Relaxed structures: TiWCr2N2

Films of TiWCr2N2 with (110) faces were cut to different thicknesses. Each has the bulk's composition, and bare surfaces. The in-plane lattice was held at the bulk's, and all atoms relaxed.

TiWCr2N2 (P4mm), relaxed in PBEsol:
{"group": "P4mm", "cell": {"a": 2.931, "c": 7.148}, "sites": [["Cr", "1a", 0, 0, 0.4122], ["Cr", "1b", 0.5, 0.5, 0.5884], ["N", "1a", 0, 0, 0.1341], ["N", "1b", 0.5, 0.5, 0.8635], ["Ti", "1b", 0.5, 0.5, 0.1729], ["W", "1a", 0, 0, 0.8291]]}

TiWCr2N2 (P4mm), relaxed in r2SCAN+rVV10:
{"group": "P4mm", "cell": {"a": 2.934, "c": 7.197}, "sites": [["Cr", "1a", 0, 0, 0.4131], ["Cr", "1b", 0.5, 0.5, 0.5882], ["N", "1a", 0, 0, 0.1324], ["N", "1b", 0.5, 0.5, 0.8651], ["Ti", "1b", 0.5, 0.5, 0.1756], ["W", "1a", 0, 0, 0.8256]]}

The (110) surface of TiWCr2N2 (P4mm), 4.1 Å film, relaxed in r2SCAN:
12
Lattice="7.2162 0 0 0 4.1571 0 0 0 15.0728" pbc="T T F"
N 1.035 0 6.364
N 6.17 2.079 6.378
Cr 3.004 0 6.632
Ti 6.115 0 6.557
W 1.117 2.079 6.62
Cr 4.208 2.079 6.617
Cr 3.004 2.079 8.44
W 1.117 0 8.452
Cr 4.208 0 8.455
Ti 6.115 2.079 8.516
N 6.17 0 8.695
N 1.035 2.079 8.709

The (110) surface of TiWCr2N2 (P4mm), 4.1 Å film, relaxed in PBEsol:
12
Lattice="7.1485 0 0 0 4.1455 0 0 0 15.0728" pbc="T T F"
N 1.033 0 6.368
N 6.103 2.073 6.363
Cr 2.981 0 6.63
Ti 6.076 0 6.555
W 1.074 2.073 6.619
Cr 4.179 2.073 6.624
Cr 4.179 0 8.449
Cr 2.981 2.073 8.442
W 1.074 0 8.454
Ti 6.076 2.073 8.517
N 6.103 0 8.71
N 1.033 2.073 8.705

The (110) surface of TiWCr2N2 (P4mm), 4.1 Å film, relaxed in r2SCAN+rVV10:
12
Lattice="7.1968 0 0 0 4.1496 0 0 0 15.0728" pbc="T T F"
N 1.031 0 6.363
N 6.154 2.075 6.376
Cr 2.997 0 6.631
Ti 6.098 0 6.555
W 1.114 2.075 6.62
Cr 4.197 2.075 6.617
Cr 2.997 2.075 8.442
W 1.114 0 8.453
Cr 4.197 0 8.456
Ti 6.098 2.075 8.518
N 6.154 0 8.697
N 1.031 2.075 8.71

The (110) surface of TiWCr2N2 (P4mm), 6.2 Å film, relaxed in r2SCAN:
18
Lattice="7.2162 0 0 0 4.1571 0 0 0 17.1455" pbc="T T F"
N 1.069 0 6.303
N 6.149 2.079 6.335
Ti 6.195 0 6.563
W 1.132 2.079 6.58
Cr 4.236 2.079 6.592
Cr 2.998 0 6.657
W 1.236 0 8.573
Cr 4.195 0 8.573
N 6.253 0 8.573
N 0.889 2.079 8.573
Cr 2.929 2.079 8.573
Ti 5.886 2.079 8.573
Cr 2.998 0 10.489
Ti 6.195 0 10.582
W 1.132 2.079 10.566
Cr 4.236 2.079 10.554
N 1.069 0 10.842
N 6.149 2.079 10.811

The (110) surface of TiWCr2N2 (P4mm), 6.2 Å film, relaxed in PBEsol:
18
Lattice="7.1485 0 0 0 4.1455 0 0 0 17.1455" pbc="T T F"
N 1.071 0 6.3
N 6.082 2.073 6.329
Ti 6.142 0 6.568
W 1.072 2.073 6.579
Cr 4.2 2.073 6.601
Cr 2.972 0 6.658
W 1.206 0 8.573
Cr 4.165 0 8.573
N 6.185 0 8.573
N 0.918 2.073 8.573
Cr 2.916 2.073 8.573
Ti 5.867 2.073 8.573
Cr 2.972 0 10.488
Cr 4.2 2.073 10.544
Ti 6.142 0 10.577
W 1.072 2.073 10.566
N 1.071 0 10.846
N 6.082 2.073 10.816

The (110) surface of TiWCr2N2 (P4mm), 6.2 Å film, relaxed in r2SCAN+rVV10:
18
Lattice="7.1968 0 0 0 4.1496 0 0 0 17.1455" pbc="T T F"
N 1.066 0 6.304
N 6.133 2.075 6.337
Ti 6.174 0 6.563
W 1.134 2.075 6.581
Cr 4.223 2.075 6.592
Cr 2.992 0 6.658
W 1.23 0 8.573
Cr 4.186 0 8.573
N 6.236 0 8.573
N 0.882 2.075 8.573
Cr 2.921 2.075 8.573
Ti 5.874 2.075 8.573
Cr 2.992 0 10.488
Ti 6.174 0 10.582
W 1.134 2.075 10.565
Cr 4.223 2.075 10.554
N 1.066 0 10.842
N 6.133 2.075 10.809

The (110) surface of TiWCr2N2 (P4mm), 8.3 Å film, relaxed in r2SCAN:
24
Lattice="7.2162 0 0 0 4.1571 0 0 0 19.2183" pbc="T T F"
N 1.046 0 6.239
N 6.146 2.079 6.344
Cr 2.978 0 6.644
Ti 6.173 0 6.555
W 1.059 2.079 6.595
Cr 4.233 2.079 6.628
W 1.257 0 8.444
N 6.259 0 8.527
Cr 4.217 0 8.559
N 0.986 2.079 8.608
Cr 2.983 2.079 8.57
Ti 5.96 2.079 8.593
N 0.986 0 10.61
Cr 2.983 0 10.648
Ti 5.96 0 10.625
Cr 4.217 2.079 10.659
N 6.259 2.079 10.692
W 1.257 2.079 10.775
W 1.059 0 12.623
Cr 4.233 0 12.59
Cr 2.978 2.079 12.575
Ti 6.173 2.079 12.663
N 6.146 0 12.875
N 1.046 2.079 12.979

The (110) surface of TiWCr2N2 (P4mm), 8.3 Å film, relaxed in PBEsol:
24
Lattice="7.1485 0 0 0 4.1455 0 0 0 19.2183" pbc="T T F"
N 1.048 0 6.255
N 6.075 2.073 6.342
Ti 6.12 0 6.565
W 1.026 2.073 6.598
Cr 4.196 2.073 6.635
Cr 2.956 0 6.654
W 1.226 0 8.458
N 6.191 0 8.54
Cr 4.183 0 8.561
N 0.983 2.073 8.607
Cr 2.956 2.073 8.58
Ti 5.931 2.073 8.597
N 0.983 0 10.612
Cr 2.956 0 10.638
Ti 5.931 0 10.621
Cr 4.183 2.073 10.657
N 6.191 2.073 10.678
W 1.226 2.073 10.76
W 1.026 0 12.62
Cr 4.196 0 12.584
Cr 2.956 2.073 12.564
Ti 6.12 2.073 12.653
N 6.075 0 12.876
N 1.048 2.073 12.964

The (110) surface of TiWCr2N2 (P4mm), 8.3 Å film, relaxed in r2SCAN+rVV10:
24
Lattice="7.1968 0 0 0 4.1496 0 0 0 19.2183" pbc="T T F"
N 1.044 0 6.242
N 6.13 2.075 6.346
Cr 2.972 0 6.647
Ti 6.155 0 6.556
W 1.06 2.075 6.598
Cr 4.221 2.075 6.631
W 1.252 0 8.447
N 6.243 0 8.528
Cr 4.206 0 8.562
N 0.979 2.075 8.61
Cr 2.974 2.075 8.574
Ti 5.945 2.075 8.593
N 0.979 0 10.608
Cr 2.974 0 10.645
Ti 5.945 0 10.625
Cr 4.206 2.075 10.656
N 6.243 2.075 10.69
W 1.252 2.075 10.771
W 1.06 0 12.62
Cr 4.221 0 12.587
Cr 2.972 2.075 12.571
Ti 6.155 2.075 12.662
N 6.13 0 12.872
N 1.044 2.075 12.977
